Relaxed structures from a DFT study of Cr on C's site in C (Fd-3m)

They can include metastable forms and reference structures, such as a clean host or a free molecule. Learned potentials proposed many of the starting structures, and made any amorphous part.

A periodic cell (C127Cr, charge +2), relaxed in r2SCAN:
128
Lattice="7.1195 -7.1195 0 7.1195 0 7.1195 0 -7.1195 7.1195" pbc="T T T"
C 6.686 -5.786 1.331
C 4.906 -4.014 1.333
C 3.135 -2.245 1.358
C 1.437 -0.545 1.557
C 5.8 -6.695 2.212
C 4.011 -4.901 2.218
C 2.224 -3.126 2.231
C 7.563 -8.489 2.279
C 6.675 -7.569 3.13
C 4.907 -5.786 3.105
C 8.46 -5.783 3.129
C 3.124 -4.009 3.11
C 6.677 -4.014 3.105
C 1.338 -2.25 3.143
C 4.9 -2.233 3.109
C 3.14 -0.45 3.142
C 7.562 -10.233 4.006
C 5.781 -8.456 4.011
C 9.347 -8.458 4.017
C 4.013 -6.678 3.996
C 7.565 -6.675 4.012
C 2.224 -4.888 3.994
C 5.791 -4.902 3.998
C 4.008 -3.119 4
C 6.675 -9.341 4.898
C 4.896 -7.562 4.896
C 8.456 -7.564 4.9
C 3.135 -5.761 4.874
C 6.677 -5.786 4.897
C 10.232 -5.783 4.898
C 1.338 -3.976 4.869
C 4.9 -4.01 4.886
C 8.454 -4.005 4.896
C 3.117 -2.226 4.893
C 6.653 -2.249 4.87
C 4.867 -0.449 4.867
C 7.562 -11.96 5.75
C 5.781 -10.227 5.782
C 9.346 -10.222 5.78
C 4.008 -8.457 5.781
C 7.563 -8.452 5.787
C 11.112 -8.458 5.78
C 2.25 -6.668 5.758
C 5.786 -6.675 5.784
C 9.341 -6.674 5.787
C 4.015 -4.888 5.783
C 7.565 -4.897 5.785
C 5.778 -3.127 5.782
C 1.437 -5.561 6.575
C 6.45 -0.562 6.558
C 6.674 -11.108 6.669
C 4.895 -9.343 6.676
C 8.456 -9.339 6.674
C 3.139 -7.558 6.681
C 6.676 -7.563 6.676
C 10.231 -7.564 6.674
C 4.902 -5.783 6.673
C 8.455 -5.785 6.676
C 12.002 -5.783 6.669
C 3.14 -3.977 6.669
C 6.673 -4.012 6.673
C 10.235 -4.005 6.676
C 4.867 -2.252 6.669
C 8.448 -2.251 6.682
Cr 0.759 -6.999 7.237
C 5.799 -12.027 7.544
C 9.378 -11.962 7.571
C 4.012 -10.242 7.562
C 7.565 -10.227 7.563
C 11.122 -10.233 7.569
C 2.248 -8.48 7.571
C 5.786 -8.455 7.563
C 9.341 -8.452 7.565
C 12.853 -8.49 7.57
C 4.016 -6.669 7.57
C 7.564 -6.675 7.564
C 11.118 -6.676 7.563
C 5.784 -4.895 7.567
C 9.344 -4.897 7.563
C 7.558 -3.127 7.571
C 8.46 -11.109 8.456
C 6.677 -9.342 8.453
C 10.232 -9.341 8.455
C 4.903 -7.566 8.456
C 8.455 -7.563 8.454
C 12.002 -7.569 8.455
C 3.125 -5.783 8.456
C 6.677 -5.786 8.453
C 10.235 -5.786 8.452
C 4.895 -4.005 8.456
C 8.457 -4.012 8.457
C 6.674 -2.234 8.457
C 7.583 -12.027 9.331
C 11.125 -12.011 9.348
C 5.791 -10.24 9.337
C 9.345 -10.227 9.349
C 12.9 -10.237 9.348
C 7.565 -8.454 9.341
C 11.118 -8.457 9.348
C 5.784 -6.671 9.343
C 9.345 -6.675 9.342
C 7.561 -4.895 9.343
C 9.379 -13.789 9.396
C 4.015 -8.456 9.35
C 10.233 -11.121 10.237
C 8.454 -9.343 10.234
C 12.013 -9.342 10.237
C 6.673 -7.566 10.226
C 10.235 -7.562 10.234
C 4.895 -5.783 10.234
C 8.457 -5.782 10.226
C 6.674 -4.004 10.234
C 11.121 -13.79 11.125
C 9.345 -12.01 11.13
C 12.9 -12.01 11.122
C 7.565 -10.243 11.115
C 11.124 -10.234 11.124
C 5.778 -8.456 11.111
C 9.346 -8.457 11.12
C 7.558 -6.668 11.111
C 12.013 -11.121 12.016
C 10.235 -9.344 12.014
C 8.448 -7.556 11.987
C 6.674 -5.782 12.004
C 12.852 -13.789 12.867
C 11.118 -12.01 12.902
C 9.346 -10.238 12.901
C 7.553 -8.482 12.877

A periodic cell (C127Cr, charge +2, atomic moments summing to 1.7 μB), relaxed in r2SCAN:
128
Lattice="7.1195 -7.1195 0 7.1195 0 7.1195 0 -7.1195 7.1195" pbc="T T T"
C 4.875 -3.975 1.34
C 3.133 -2.241 1.34
C 1.453 -0.574 1.445
C 6.551 -5.622 1.474
C 4.005 -4.887 2.23
C 2.234 -3.12 2.231
C 7.58 -8.487 2.256
C 5.771 -6.668 2.25
C 6.682 -7.561 3.126
C 4.88 -5.777 3.135
C 8.454 -5.779 3.126
C 3.116 -4.003 3.12
C 6.675 -3.976 3.139
C 1.336 -2.241 3.135
C 4.895 -2.217 3.119
C 3.129 -0.444 3.131
C 7.572 -10.229 4.008
C 5.791 -8.45 4.008
C 9.352 -8.453 4.013
C 4.011 -6.672 4.008
C 7.572 -6.67 4.013
C 2.232 -4.888 4.004
C 5.789 -4.888 4.014
C 4.011 -3.11 4.008
C 6.676 -9.337 4.898
C 4.897 -7.56 4.898
C 8.457 -7.561 4.901
C 3.13 -5.778 4.884
C 6.675 -5.78 4.9
C 10.237 -5.781 4.9
C 1.335 -3.978 4.88
C 4.895 -4.004 4.899
C 8.457 -4.004 4.899
C 3.116 -2.219 4.898
C 6.675 -2.246 4.877
C 4.88 -0.445 4.882
C 7.582 -11.973 5.76
C 5.789 -10.223 5.786
C 9.353 -10.221 5.786
C 11.126 -8.454 5.787
C 4.011 -8.45 5.787
C 7.571 -8.448 5.788
C 2.25 -6.668 5.769
C 5.792 -6.671 5.788
C 9.352 -6.67 5.788
C 4.015 -4.889 5.788
C 7.572 -4.894 5.788
C 5.787 -3.123 5.785
C 6.555 -0.604 6.549
C 1.461 -5.646 6.567
C 6.677 -11.101 6.676
C 4.895 -9.337 6.678
C 8.457 -9.333 6.678
C 3.124 -7.562 6.68
C 6.675 -7.56 6.678
C 10.234 -7.561 6.677
C 4.897 -5.781 6.677
C 8.455 -5.783 6.678
C 12.011 -5.781 6.683
C 3.133 -3.979 6.678
C 6.675 -4.008 6.677
C 10.237 -4.004 6.679
C 4.874 -2.248 6.678
C 8.458 -2.239 6.676
Cr 7.519 -13.783 7.562
C 5.761 -11.968 7.574
C 9.377 -11.977 7.563
C 4.009 -10.227 7.568
C 7.571 -10.219 7.568
C 11.129 -10.234 7.569
C 2.257 -8.484 7.572
C 12.88 -8.494 7.563
C 5.792 -8.448 7.568
C 9.351 -8.448 7.569
C 4.014 -6.671 7.568
C 7.572 -6.671 7.568
C 11.128 -6.671 7.568
C 5.792 -4.895 7.568
C 9.351 -4.894 7.568
C 7.572 -3.123 7.568
C 8.459 -11.102 8.46
C 6.675 -9.334 8.46
C 10.237 -9.337 8.459
C 4.897 -7.56 8.459
C 8.455 -7.559 8.458
C 12.011 -7.561 8.453
C 3.124 -5.78 8.456
C 6.675 -5.783 8.458
C 10.235 -5.781 8.459
C 4.896 -4.005 8.459
C 8.457 -4.008 8.459
C 6.677 -2.241 8.46
C 11.131 -12.011 9.349
C 12.91 -10.238 9.35
C 4.015 -8.452 9.349
C 11.131 -8.451 9.349
C 7.572 -8.447 9.348
C 5.792 -6.671 9.348
C 9.351 -6.67 9.348
C 7.571 -4.894 9.348
C 9.368 -13.792 9.365
C 7.567 -11.973 9.377
C 5.787 -10.218 9.351
C 9.353 -10.224 9.35
C 10.236 -11.121 10.239
C 8.457 -9.338 10.238
C 12.016 -9.342 10.238
C 6.675 -7.56 10.236
C 10.236 -7.56 10.236
C 4.897 -5.781 10.238
C 8.456 -5.781 10.236
C 6.676 -4.004 10.239
C 11.13 -13.788 11.127
C 9.351 -12.011 11.13
C 12.91 -12.01 11.127
C 7.572 -10.231 11.128
C 11.13 -10.23 11.128
C 5.79 -8.452 11.122
C 9.352 -8.45 11.126
C 7.572 -6.671 11.125
C 12.016 -11.12 12.018
C 10.235 -9.342 12.018
C 8.455 -7.563 12.01
C 6.682 -5.779 12.011
C 12.892 -13.794 12.888
C 11.131 -12.01 12.908
C 9.352 -10.238 12.907
C 7.567 -8.489 12.878

A periodic cell (C127Cr, atomic moments summing to 1.7 μB), relaxed in r2SCAN:
128
Lattice="7.1195 -7.1195 0 7.1195 0 7.1195 0 -7.1195 7.1195" pbc="T T T"
C 4.875 -3.984 1.33
C 3.134 -2.243 1.33
C 6.541 -5.645 1.472
C 1.466 -0.569 1.455
C 3.998 -4.893 2.225
C 2.226 -3.121 2.225
C 7.581 -8.482 2.251
C 5.755 -6.66 2.254
C 6.679 -7.563 3.119
C 4.875 -5.788 3.134
C 8.456 -5.788 3.116
C 3.114 -4.006 3.113
C 6.678 -3.984 3.132
C 1.332 -2.244 3.131
C 4.897 -2.223 3.112
C 3.136 -0.444 3.13
C 7.567 -10.235 4.002
C 5.786 -8.454 4.003
C 9.345 -8.457 4.006
C 4.003 -6.673 4.003
C 7.565 -6.674 4.006
C 2.225 -4.893 3.998
C 5.782 -4.893 4.008
C 4.005 -3.115 4.003
C 6.676 -9.345 4.892
C 4.897 -7.565 4.893
C 8.456 -7.566 4.894
C 3.135 -5.787 4.874
C 6.676 -5.785 4.895
C 10.235 -5.785 4.893
C 1.332 -3.986 4.875
C 4.897 -4.007 4.893
C 8.457 -4.005 4.893
C 3.115 -2.224 4.892
C 6.679 -2.245 4.873
C 4.875 -0.442 4.871
C 7.581 -11.987 5.754
C 5.786 -10.233 5.783
C 9.346 -10.229 5.78
C 4.007 -8.454 5.783
C 7.564 -8.454 5.783
C 11.117 -8.457 5.78
C 2.253 -6.66 5.756
C 5.786 -6.675 5.784
C 9.343 -6.674 5.783
C 4.01 -4.893 5.781
C 7.565 -4.896 5.782
C 5.781 -3.122 5.78
C 1.466 -5.661 6.55
C 6.541 -0.585 6.534
C 6.679 -11.119 6.674
C 4.897 -9.345 6.672
C 8.456 -9.343 6.672
C 3.123 -7.564 6.672
C 6.676 -7.565 6.673
C 10.232 -7.565 6.671
C 4.899 -5.784 6.672
C 8.456 -5.785 6.673
C 12.01 -5.787 6.674
C 3.134 -3.987 6.675
C 6.676 -4.008 6.671
C 10.235 -4.005 6.673
C 4.876 -2.246 6.675
C 8.455 -2.229 6.675
C 9.372 -11.989 7.55
C 12.875 -8.484 7.55
Cr 7.533 -13.794 7.562
C 5.755 -11.984 7.575
C 4.004 -10.234 7.564
C 7.564 -10.231 7.563
C 11.123 -10.235 7.56
C 2.253 -8.48 7.575
C 5.785 -8.454 7.562
C 9.343 -8.454 7.562
C 4.008 -6.675 7.562
C 7.564 -6.675 7.562
C 11.12 -6.675 7.562
C 5.785 -4.895 7.562
C 9.343 -4.895 7.562
C 7.564 -3.118 7.562
C 8.455 -11.12 8.45
C 6.676 -9.342 8.453
C 10.235 -9.345 8.452
C 4.899 -7.565 8.453
C 8.455 -7.565 8.451
C 12.01 -7.562 8.451
C 3.123 -5.786 8.452
C 6.676 -5.785 8.451
C 10.233 -5.784 8.453
C 4.897 -4.005 8.452
C 8.456 -4.007 8.453
C 6.679 -2.231 8.451
C 11.126 -12.015 9.342
C 5.781 -10.228 9.344
C 9.343 -10.233 9.341
C 12.905 -10.236 9.341
C 4.01 -8.457 9.343
C 7.565 -8.454 9.341
C 11.123 -8.454 9.341
C 5.786 -6.674 9.341
C 9.343 -6.676 9.341
C 7.564 -4.896 9.341
C 9.373 -13.81 9.368
C 7.555 -11.987 9.37
C 10.235 -11.125 10.232
C 8.456 -9.344 10.232
C 12.017 -9.344 10.231
C 6.676 -7.566 10.23
C 10.235 -7.564 10.231
C 4.897 -5.785 10.231
C 8.456 -5.785 10.23
C 6.676 -4.005 10.231
C 11.123 -13.796 11.121
C 9.343 -12.016 11.123
C 12.905 -12.015 11.12
C 7.563 -10.235 11.122
C 11.124 -10.234 11.122
C 5.783 -8.457 11.116
C 9.344 -8.454 11.12
C 7.565 -6.675 11.119
C 12.017 -11.125 12.013
C 10.235 -9.344 12.013
C 8.456 -7.562 12.007
C 6.678 -5.787 12.006
C 12.874 -13.809 12.871
C 11.123 -12.015 12.903
C 9.343 -10.236 12.903
C 7.554 -8.481 12.875

A periodic cell (C127Cr, charge -2), relaxed in r2SCAN:
128
Lattice="7.1195 -7.1195 0 7.1195 0 7.1195 0 -7.1195 7.1195" pbc="T T T"
C 4.878 -3.986 1.324
C 3.136 -2.244 1.324
C 6.557 -5.671 1.449
C 1.459 -0.571 1.461
C 5.757 -6.655 2.247
C 4.001 -4.893 2.224
C 2.227 -3.119 2.224
C 7.588 -8.483 2.251
C 6.678 -7.563 3.109
C 4.877 -5.794 3.132
C 8.454 -5.788 3.11
C 3.115 -4.007 3.11
C 6.686 -3.987 3.132
C 1.327 -2.245 3.131
C 4.898 -2.224 3.111
C 3.136 -0.437 3.133
C 7.57 -10.234 4.003
C 5.786 -8.452 4.002
C 9.345 -8.457 4.007
C 4.004 -6.67 4.002
C 7.563 -6.676 3.997
C 2.226 -4.893 3.998
C 5.782 -4.894 4.006
C 4.005 -3.115 4.003
C 6.674 -9.346 4.892
C 4.895 -7.566 4.892
C 8.456 -7.564 4.892
C 3.136 -5.794 4.873
C 6.677 -5.785 4.891
C 10.236 -5.784 4.891
C 1.326 -3.987 4.873
C 4.898 -4.007 4.894
C 8.456 -4.004 4.891
C 3.115 -2.223 4.895
C 6.685 -2.243 4.874
C 4.878 -0.436 4.873
C 7.587 -11.986 5.754
C 5.785 -10.235 5.786
C 9.345 -10.231 5.779
C 4.003 -8.452 5.785
C 7.564 -8.455 5.782
C 11.121 -8.456 5.78
C 2.25 -6.653 5.755
C 5.784 -6.674 5.782
C 9.344 -6.675 5.783
C 4.008 -4.893 5.781
C 7.563 -4.894 5.782
C 5.782 -3.118 5.781
C 1.459 -5.659 6.545
C 6.556 -0.558 6.557
C 6.678 -11.128 6.674
C 4.894 -9.345 6.672
C 8.456 -9.346 6.673
C 3.112 -7.562 6.675
C 6.675 -7.565 6.671
C 10.237 -7.564 6.673
C 4.895 -5.785 6.672
C 8.456 -5.784 6.671
C 12.017 -5.787 6.674
C 3.135 -3.985 6.681
C 6.675 -4.003 6.673
C 10.235 -4.004 6.671
C 4.878 -2.243 6.682
C 8.453 -2.221 6.675
C 9.368 -11.988 7.54
C 12.878 -8.477 7.543
Cr 7.576 -13.794 7.561
C 5.759 -11.992 7.582
C 4.005 -10.236 7.568
C 7.563 -10.24 7.561
C 11.124 -10.234 7.557
C 2.249 -8.481 7.584
C 5.784 -8.455 7.562
C 9.344 -8.455 7.562
C 3.998 -6.674 7.562
C 7.564 -6.675 7.562
C 11.129 -6.674 7.562
C 5.783 -4.894 7.562
C 9.344 -4.894 7.562
C 7.563 -3.109 7.562
C 8.453 -11.128 8.449
C 3.11 -5.788 8.45
C 6.676 -9.347 8.452
C 10.236 -9.345 8.453
C 4.894 -7.565 8.451
C 8.456 -7.565 8.453
C 12.017 -7.562 8.45
C 6.675 -5.785 8.452
C 10.236 -5.785 8.452
C 4.894 -4.004 8.454
C 8.455 -4.004 8.452
C 6.679 -2.221 8.45
C 11.121 -12.018 9.338
C 5.783 -10.232 9.344
C 9.34 -10.236 9.339
C 12.906 -10.234 9.339
C 4.008 -8.456 9.344
C 7.563 -8.455 9.342
C 11.123 -8.452 9.339
C 5.783 -6.675 9.342
C 9.344 -6.675 9.342
C 7.563 -4.895 9.342
C 9.369 -13.817 9.371
C 7.545 -11.992 9.365
C 10.234 -11.126 10.23
C 8.457 -9.346 10.232
C 12.016 -9.344 10.231
C 6.676 -7.565 10.233
C 10.236 -7.566 10.233
C 4.894 -5.783 10.232
C 8.455 -5.785 10.233
C 6.675 -4.004 10.232
C 11.124 -13.8 11.123
C 9.34 -12.017 11.121
C 12.905 -12.017 11.122
C 7.559 -10.234 11.122
C 11.123 -10.234 11.122
C 5.782 -8.456 11.118
C 9.34 -8.452 11.123
C 7.563 -6.675 11.127
C 12.016 -11.126 12.013
C 10.233 -9.343 12.014
C 8.454 -7.562 12.015
C 6.679 -5.786 12.014
C 12.878 -13.813 12.878
C 11.123 -12.017 12.905
C 9.339 -10.233 12.905
C 7.545 -8.476 12.879

A periodic cell (C127Cr, charge -2, atomic moments summing to 1.5 μB), relaxed in r2SCAN:
128
Lattice="7.1195 -7.1195 0 7.1195 0 7.1195 0 -7.1195 7.1195" pbc="T T T"
C 4.883 -3.99 1.325
C 3.133 -2.25 1.326
C 6.577 -5.691 1.426
C 1.472 -0.625 1.514
C 5.774 -6.656 2.236
C 4.003 -4.895 2.222
C 2.223 -3.124 2.227
C 7.582 -8.493 2.26
C 6.68 -7.565 3.112
C 4.883 -5.793 3.126
C 8.449 -5.787 3.114
C 3.115 -4.008 3.11
C 6.68 -3.985 3.131
C 1.327 -2.257 3.143
C 4.897 -2.224 3.111
C 3.135 -0.439 3.136
C 7.573 -10.235 4.002
C 5.784 -8.452 4.004
C 9.343 -8.459 4.011
C 4.005 -6.669 3.998
C 7.561 -6.676 4.003
C 2.223 -4.89 3.994
C 5.781 -4.893 4.006
C 4.003 -3.115 4.003
C 6.674 -9.344 4.892
C 4.891 -7.565 4.893
C 8.453 -7.564 4.895
C 3.134 -5.791 4.869
C 6.672 -5.786 4.893
C 10.235 -5.784 4.894
C 1.326 -3.973 4.863
C 4.897 -4.006 4.894
C 8.454 -4.006 4.893
C 3.115 -2.222 4.896
C 6.681 -2.245 4.874
C 4.883 -0.437 4.879
C 7.581 -11.976 5.745
C 2.239 -6.652 5.747
C 5.784 -10.232 5.785
C 9.342 -10.226 5.778
C 3.996 -8.453 5.784
C 7.562 -8.454 5.784
C 11.123 -8.454 5.783
C 5.779 -6.674 5.784
C 9.343 -6.675 5.783
C 4.005 -4.892 5.779
C 7.561 -4.896 5.783
C 5.781 -3.119 5.781
C 1.472 -5.605 6.49
C 6.577 -0.539 6.578
C 6.678 -11.123 6.672
C 4.891 -9.344 6.672
C 8.453 -9.341 6.673
C 3.099 -7.561 6.677
C 6.671 -7.564 6.673
C 10.237 -7.564 6.673
C 4.889 -5.785 6.673
C 8.454 -5.785 6.672
C 12.023 -5.788 6.677
C 3.133 -3.981 6.679
C 6.673 -4.006 6.673
C 10.235 -4.007 6.673
C 4.883 -2.24 6.68
C 8.45 -2.229 6.674
C 9.36 -11.976 7.539
C 12.891 -8.47 7.543
Cr 7.707 -13.794 7.562
C 5.771 -11.999 7.581
C 4.005 -10.239 7.568
C 7.561 -10.233 7.561
C 11.125 -10.23 7.556
C 2.241 -8.494 7.586
C 5.779 -8.453 7.562
C 9.343 -8.453 7.562
C 3.989 -6.675 7.562
C 7.56 -6.675 7.562
C 11.129 -6.675 7.562
C 5.779 -4.896 7.562
C 9.342 -4.897 7.562
C 7.561 -3.117 7.563
C 12.023 -7.561 8.448
C 3.1 -5.789 8.447
C 8.45 -11.12 8.45
C 6.672 -9.344 8.452
C 10.235 -9.343 8.452
C 4.889 -7.564 8.452
C 8.454 -7.564 8.452
C 6.671 -5.785 8.452
C 10.237 -5.786 8.451
C 4.891 -4.006 8.453
C 8.453 -4.009 8.451
C 6.678 -2.226 8.453
C 11.115 -12.016 9.34
C 5.78 -10.231 9.343
C 9.337 -10.232 9.34
C 12.903 -10.237 9.339
C 4.005 -8.458 9.345
C 7.561 -8.454 9.341
C 11.125 -8.45 9.337
C 5.779 -6.675 9.341
C 9.343 -6.674 9.341
C 7.562 -4.896 9.341
C 9.359 -13.818 9.377
C 7.54 -11.99 9.365
C 10.229 -11.125 10.232
C 8.454 -9.344 10.232
C 12.014 -9.344 10.231
C 6.673 -7.564 10.232
C 10.236 -7.565 10.23
C 4.891 -5.784 10.232
C 8.454 -5.786 10.229
C 6.674 -4.005 10.232
C 11.125 -13.8 11.127
C 9.337 -12.017 11.124
C 12.904 -12.017 11.12
C 7.557 -10.235 11.122
C 11.12 -10.234 11.122
C 5.781 -8.456 11.119
C 9.338 -8.453 11.12
C 7.561 -6.674 11.122
C 12.014 -11.125 12.012
C 10.229 -9.344 12.013
C 8.45 -7.563 12.01
C 6.679 -5.785 12.013
C 12.893 -13.813 12.889
C 11.125 -12.019 12.906
C 9.337 -10.237 12.904
C 7.54 -8.479 12.879

A periodic cell (C127Cr, charge -1, atomic moments summing to 0.9 μB), relaxed in r2SCAN:
128
Lattice="7.1195 -7.1195 0 7.1195 0 7.1195 0 -7.1195 7.1195" pbc="T T T"
C 4.873 -3.985 1.327
C 3.138 -2.241 1.328
C 6.545 -5.657 1.459
C 1.465 -0.562 1.45
C 7.584 -8.475 2.241
C 5.75 -6.658 2.248
C 3.995 -4.891 2.226
C 2.226 -3.117 2.224
C 6.676 -7.562 3.109
C 4.874 -5.791 3.13
C 8.456 -5.789 3.11
C 3.111 -4.005 3.112
C 6.683 -3.989 3.129
C 1.328 -2.24 3.126
C 4.901 -2.226 3.113
C 3.136 -0.441 3.129
C 7.57 -10.234 4.003
C 5.786 -8.453 4.002
C 9.345 -8.456 4.005
C 4.003 -6.668 4.003
C 7.564 -6.676 3.997
C 2.226 -4.894 4
C 5.782 -4.894 4.005
C 4.004 -3.115 4.002
C 6.676 -9.345 4.891
C 4.897 -7.564 4.89
C 8.455 -7.564 4.892
C 3.137 -5.79 4.877
C 6.678 -5.785 4.891
C 10.235 -5.786 4.889
C 1.328 -3.991 4.878
C 4.901 -4.005 4.892
C 8.455 -4.006 4.891
C 3.111 -2.225 4.893
C 6.682 -2.241 4.877
C 4.873 -0.439 4.875
C 7.583 -11.994 5.764
C 5.786 -10.234 5.784
C 9.345 -10.232 5.781
C 4.009 -8.453 5.784
C 7.564 -8.455 5.782
C 11.115 -8.458 5.779
C 2.257 -6.657 5.759
C 5.786 -6.675 5.78
C 9.344 -6.675 5.782
C 4.013 -4.891 5.778
C 7.564 -4.894 5.783
C 5.782 -3.118 5.782
C 6.545 -0.573 6.545
C 1.465 -5.668 6.554
C 6.676 -11.125 6.676
C 4.896 -9.347 6.673
C 8.455 -9.345 6.672
C 3.125 -7.564 6.674
C 6.677 -7.564 6.671
C 10.232 -7.566 6.672
C 4.9 -5.784 6.671
C 8.456 -5.785 6.671
C 12.007 -5.785 6.674
C 3.137 -3.989 6.677
C 6.676 -4.004 6.673
C 10.235 -4.003 6.673
C 4.873 -2.244 6.678
C 8.457 -2.224 6.676
C 9.377 -11.988 7.543
C 12.869 -8.484 7.543
Cr 7.544 -13.794 7.562
C 5.749 -11.985 7.581
C 4.003 -10.234 7.569
C 7.564 -10.238 7.562
C 11.123 -10.236 7.555
C 2.258 -8.48 7.582
C 5.787 -8.456 7.561
C 9.342 -8.456 7.563
C 4.011 -6.675 7.562
C 7.564 -6.675 7.562
C 11.119 -6.675 7.563
C 5.786 -4.894 7.563
C 9.342 -4.894 7.561
C 7.564 -3.112 7.562
C 8.457 -11.125 8.448
C 6.676 -2.225 8.449
C 6.677 -9.345 8.452
C 10.236 -9.347 8.451
C 4.9 -7.567 8.453
C 8.455 -7.564 8.453
C 12.007 -7.565 8.45
C 3.124 -5.786 8.45
C 6.676 -5.785 8.453
C 10.232 -5.783 8.453
C 4.896 -4.003 8.452
C 8.455 -4.005 8.452
C 11.128 -12.017 9.34
C 5.782 -10.232 9.343
C 9.342 -10.234 9.34
C 12.907 -10.235 9.34
C 4.014 -8.458 9.346
C 7.564 -8.455 9.342
C 11.119 -8.453 9.341
C 5.785 -6.675 9.343
C 9.343 -6.675 9.343
C 7.564 -4.895 9.342
C 9.377 -13.813 9.366
C 7.551 -11.996 9.359
C 10.237 -11.126 10.229
C 8.455 -9.345 10.233
C 12.016 -9.343 10.229
C 6.677 -7.565 10.233
C 10.234 -7.564 10.235
C 4.897 -5.785 10.235
C 8.455 -5.785 10.233
C 6.677 -4.005 10.234
C 11.123 -13.801 11.121
C 9.343 -12.015 11.12
C 12.906 -12.016 11.123
C 7.559 -10.234 11.122
C 11.124 -10.234 11.122
C 5.782 -8.455 11.119
C 9.342 -8.454 11.123
C 7.564 -6.675 11.127
C 12.016 -11.126 12.014
C 10.236 -9.343 12.015
C 8.456 -7.561 12.015
C 6.677 -5.788 12.015
C 12.87 -13.811 12.876
C 11.119 -12.016 12.903
C 9.341 -10.235 12.903
C 7.551 -8.474 12.884

A periodic cell (C127Cr, charge -1, atomic moments summing to 2.3 μB), relaxed in r2SCAN:
128
Lattice="7.1195 -7.1195 0 7.1195 0 7.1195 0 -7.1195 7.1195" pbc="T T T"
C 4.881 -3.99 1.327
C 3.136 -2.249 1.332
C 6.564 -5.68 1.44
C 1.468 -0.632 1.523
C 5.766 -6.659 2.243
C 4.002 -4.895 2.223
C 2.224 -3.125 2.228
C 7.58 -8.498 2.267
C 6.677 -7.567 3.118
C 4.881 -5.792 3.128
C 8.452 -5.791 3.117
C 3.116 -4.008 3.11
C 6.679 -3.989 3.128
C 1.326 -2.257 3.144
C 4.898 -2.225 3.113
C 3.137 -0.444 3.137
C 7.569 -10.235 4.002
C 5.783 -8.453 4.006
C 9.344 -8.46 4.013
C 4.005 -6.67 3.998
C 7.562 -6.677 4.007
C 2.224 -4.89 3.992
C 5.782 -4.894 4.006
C 4.004 -3.115 4.003
C 6.674 -9.345 4.893
C 4.892 -7.564 4.893
C 8.454 -7.566 4.897
C 3.137 -5.787 4.868
C 6.673 -5.786 4.895
C 10.235 -5.785 4.894
C 1.326 -3.973 4.861
C 4.898 -4.005 4.893
C 8.454 -4.006 4.894
C 3.117 -2.222 4.895
C 6.68 -2.241 4.877
C 4.881 -0.438 4.877
C 7.579 -11.971 5.737
C 2.245 -6.646 5.745
C 5.782 -10.232 5.783
C 9.344 -10.225 5.777
C 3.997 -8.452 5.785
C 7.561 -8.454 5.784
C 11.121 -8.454 5.782
C 5.781 -6.675 5.784
C 9.342 -6.675 5.784
C 4.009 -4.891 5.778
C 7.562 -4.896 5.784
C 5.782 -3.119 5.781
C 1.468 -5.597 6.482
C 6.564 -0.55 6.566
C 6.676 -11.119 6.669
C 4.891 -9.344 6.673
C 8.454 -9.341 6.671
C 3.107 -7.56 6.677
C 6.672 -7.564 6.673
C 10.234 -7.564 6.673
C 4.893 -5.784 6.672
C 8.454 -5.785 6.673
C 12.017 -5.787 6.675
C 3.136 -3.981 6.674
C 6.674 -4.007 6.673
C 10.235 -4.006 6.673
C 4.881 -2.24 6.678
C 8.452 -2.229 6.678
C 9.364 -11.979 7.534
C 12.886 -8.474 7.548
Cr 7.682 -13.793 7.562
C 5.766 -11.995 7.577
C 4.005 -10.239 7.567
C 7.561 -10.231 7.56
C 11.125 -10.23 7.557
C 2.245 -8.49 7.591
C 5.781 -8.454 7.562
C 9.342 -8.453 7.562
C 3.998 -6.675 7.562
C 7.561 -6.675 7.562
C 11.124 -6.675 7.562
C 5.781 -4.896 7.562
C 9.343 -4.896 7.562
C 7.561 -3.118 7.565
C 8.452 -11.12 8.446
C 12.017 -7.562 8.45
C 3.108 -5.79 8.447
C 6.673 -9.343 8.451
C 10.235 -9.343 8.451
C 4.893 -7.565 8.453
C 8.454 -7.564 8.451
C 6.673 -5.785 8.451
C 10.235 -5.786 8.451
C 4.891 -4.006 8.451
C 8.454 -4.009 8.453
C 6.676 -2.23 8.455
C 11.117 -12.018 9.339
C 5.782 -10.231 9.343
C 9.34 -10.233 9.339
C 12.901 -10.238 9.34
C 4.009 -8.459 9.346
C 7.562 -8.453 9.341
C 11.124 -8.452 9.339
C 5.781 -6.675 9.341
C 9.342 -6.675 9.34
C 7.561 -4.896 9.341
C 9.365 -13.823 9.379
C 7.548 -11.996 9.361
C 10.23 -11.126 10.231
C 8.454 -9.344 10.231
C 12.014 -9.344 10.232
C 6.673 -7.564 10.23
C 10.236 -7.564 10.23
C 4.891 -5.785 10.231
C 8.454 -5.784 10.227
C 6.674 -4.005 10.231
C 11.125 -13.799 11.127
C 9.339 -12.018 11.124
C 12.902 -12.016 11.119
C 7.561 -10.235 11.122
C 11.12 -10.234 11.122
C 5.782 -8.456 11.118
C 9.34 -8.451 11.12
C 7.562 -6.672 11.118
C 12.013 -11.125 12.012
C 10.23 -9.343 12.013
C 8.452 -7.559 12.007
C 6.676 -5.783 12.006
C 12.885 -13.81 12.882
C 11.124 -12.017 12.905
C 9.34 -10.236 12.905
C 7.548 -8.473 12.883
